Relaxed structures: CdSnZnSe3

In CdSnZnSe3, every Cd atom was replaced by Be, Mg, Hg or Pb. Each began in the structure of CdSnZnSe3, and the atoms and the lattice relaxed within its symmetry.

CdSnZnSe3 (P3m1), unstable to distortion according to a learned potential, relaxed in r2SCAN (GPAW):
{"group": "P3m1", "cell": {"a": 4.003, "c": 9.866}, "sites": [["Cd", "1b", "1/3", "2/3", 0.3183], ["Se", "1a", 0, 0, 0.4887], ["Se", "1b", "1/3", "2/3", 0.8636], ["Se", "1c", "2/3", "1/3", 0.154], ["Sn", "1c", "2/3", "1/3", 0.6723], ["Zn", "1a", 0, 0, 0.003]]}

CdSnZnSe3 (P3m1), unstable to distortion according to a learned potential, relaxed in rMS-RPBEl (VASP):
{"group": "P3m1", "cell": {"a": 4.028, "c": 9.878}, "sites": [["Cd", "1b", "1/3", "2/3", 0.3198], ["Se", "1a", 0, 0, 0.4881], ["Se", "1b", "1/3", "2/3", 0.8613], ["Se", "1c", "2/3", "1/3", 0.151], ["Sn", "1c", "2/3", "1/3", 0.6736], ["Zn", "1a", 0, 0, 0.0062]]}

BeSnZnSe3 (P3m1), unstable to distortion according to a learned potential, relaxed in r2SCAN (GPAW) (doubtful: it relaxed to a cell whose proportions differ from the given one's by over 8%):
{"group": "P3m1", "cell": {"a": 3.841, "c": 12.461}, "sites": [["Be", "1b", "1/3", "2/3", 0.3953], ["Se", "1a", 0, 0, 0.4047], ["Se", "1b", "1/3", "2/3", 0.8261], ["Se", "1c", "2/3", "1/3", 0.1122], ["Sn", "1c", "2/3", "1/3", 0.6996], ["Zn", "1a", 0, 0, 0.0619]]}

MgSnZnSe3 (P3m1), unstable to distortion according to a learned potential, relaxed in rMS-RPBEl (VASP):
{"group": "P3m1", "cell": {"a": 3.976, "c": 9.858}, "sites": [["Mg", "1b", "1/3", "2/3", 0.32], ["Se", "1a", 0, 0, 0.4775], ["Se", "1b", "1/3", "2/3", 0.864], ["Se", "1c", "2/3", "1/3", 0.1606], ["Sn", "1c", "2/3", "1/3", 0.6709], ["Zn", "1a", 0, 0, 0.007]]}

HgSnZnSe3 (P3m1), unstable to distortion according to a learned potential, relaxed in r2SCAN (GPAW):
{"group": "P3m1", "cell": {"a": 4.007, "c": 9.904}, "sites": [["Hg", "1b", "1/3", "2/3", 0.3186], ["Se", "1a", 0, 0, 0.5003], ["Se", "1b", "1/3", "2/3", 0.8574], ["Se", "1c", "2/3", "1/3", 0.1425], ["Sn", "1c", "2/3", "1/3", 0.6738], ["Zn", "1a", 0, 0, 0.0074]]}

HgSnZnSe3 (P3m1), unstable to distortion according to a learned potential, relaxed in rMS-RPBEl (VASP):
{"group": "P3m1", "cell": {"a": 4.021, "c": 9.908}, "sites": [["Hg", "1b", "1/3", "2/3", 0.3184], ["Se", "1a", 0, 0, 0.5011], ["Se", "1b", "1/3", "2/3", 0.8574], ["Se", "1c", "2/3", "1/3", 0.1415], ["Sn", "1c", "2/3", "1/3", 0.6734], ["Zn", "1a", 0, 0, 0.0083]]}

PbSnZnSe3 (P3m1), unstable to distortion according to a learned potential, relaxed in PBEsol (VASP):
{"group": "P3m1", "cell": {"a": 4.07, "c": 10.108}, "sites": [["Pb", "1b", "1/3", "2/3", 0.3235], ["Se", "1a", 0, 0, 0.5061], ["Se", "1b", "1/3", "2/3", 0.8574], ["Se", "1c", "2/3", "1/3", 0.1274], ["Sn", "1c", "2/3", "1/3", 0.6841], ["Zn", "1a", 0, 0, 0.0015]]}

PbSnZnSe3 (P3m1), unstable to distortion according to a learned potential, relaxed in r2SCAN (GPAW) (doubtful: it relaxed to a cell whose proportions differ from the given one's by over 8%):
{"group": "P3m1", "cell": {"a": 4.076, "c": 11.417}, "sites": [["Pb", "1b", "1/3", "2/3", 0.3447], ["Se", "1a", 0, 0, 0.4838], ["Se", "1b", "1/3", "2/3", 0.8285], ["Se", "1c", "2/3", "1/3", 0.1026], ["Sn", "1c", "2/3", "1/3", 0.6966], ["Zn", "1a", 0, 0, 0.0437]]}

MgSnZnSe3 (P3m1), held on the lattice of CdSnZnSe3, relaxed in PBEsol (VASP):
{"group": "P3m1", "cell": {"a": 3.969, "c": 9.747}, "sites": [["Mg", "1b", "1/3", "2/3", 0.3202], ["Se", "1a", 0, 0, 0.4776], ["Se", "1b", "1/3", "2/3", 0.864], ["Se", "1c", "2/3", "1/3", 0.1589], ["Sn", "1c", "2/3", "1/3", 0.6715], ["Zn", "1a", 0, 0, 0.0077]]}

MgSnZnSe3 (P3m1), held on the lattice of CdSnZnSe3, relaxed in r2SCAN (GPAW):
{"group": "P3m1", "cell": {"a": 4.003, "c": 9.868}, "sites": [["Mg", "1b", "1/3", "2/3", 0.3193], ["Se", "1a", 0, 0, 0.4775], ["Se", "1b", "1/3", "2/3", 0.8646], ["Se", "1c", "2/3", "1/3", 0.1615], ["Sn", "1c", "2/3", "1/3", 0.6703], ["Zn", "1a", 0, 0, 0.0067]]}

MgSnZnSe3 (P3m1), held on the lattice of CdSnZnSe3, relaxed in rMS-RPBEl (VASP):
{"group": "P3m1", "cell": {"a": 4.03, "c": 9.875}, "sites": [["Mg", "1b", "1/3", "2/3", 0.32], ["Se", "1a", 0, 0, 0.4781], ["Se", "1b", "1/3", "2/3", 0.8638], ["Se", "1c", "2/3", "1/3", 0.1607], ["Sn", "1c", "2/3", "1/3", 0.6709], ["Zn", "1a", 0, 0, 0.0065]]}
